Crystal record: YPdGa (P-62m)

YPdGa was built from YPdTl (P-62m) by replacing Tl by Ga.

We optimised the atoms and lattice with plane-wave r2SCAN in VASP, keeping the symmetry. For comparison we relaxed it with PBEsol (VASP) and the machine-learned potential PET-MAD-S 1.6.

Computing times, on virtual CPUs of a shared Intel Xeon server
Method | k-points | One run
r2SCAN (VASP) | 5×5×9 | 5.2 min on 1 CPU
PBEsol (VASP) | 5×5×9 | 2.7 min on 1 CPU
TM (VASP) | 5×5×9 | 5.1 min on 1 CPU
PET-MAD-S 1.6 | n/a | under 1 s on 1 CPU
One run is the wall time to compute the 9-atom cell from scratch, at fixed geometry with those k-points, plus any analysis of its bands, orbitals and charges, which differs between methods.

The density of states is a broadened average over interpolated bands, and can be 20% or more from the value at the Fermi level itself.

data_YPdGa
_symmetry_space_group_name_H-M 'P-62m'
_symmetry_Int_Tables_number 189
_cell_length_a 7.334
_cell_length_b 7.334
_cell_length_c 3.783
_cell_angle_alpha 90
_cell_angle_beta 90
_cell_angle_gamma 120
loop_
_atom_site_label
_atom_site_fract_x
_atom_site_fract_y
_atom_site_fract_z
Y1 0 0.5912 0
Pd1 0 0 0
Pd2 0.3333 0.6667 0.5
Ga1 0 0.2534 0.5

Property | r2SCAN | PBEsol | PET-MAD-S 1.6
Formation energy (eV/atom) | −0.941 | −0.910 | −0.946
Volume per atom (Å³) | 19.58 | 19.05 | 19.59
Bulk modulus (GPa) | n/a | n/a | 91
Density of states at E_F (states/eV per atom) | 0.63 | 0.66 | n/a

It has no band gap in r2SCAN.

At 0 K, PET-MAD-S 1.6 finds no imaginary vibration in a supercell of 18 atoms.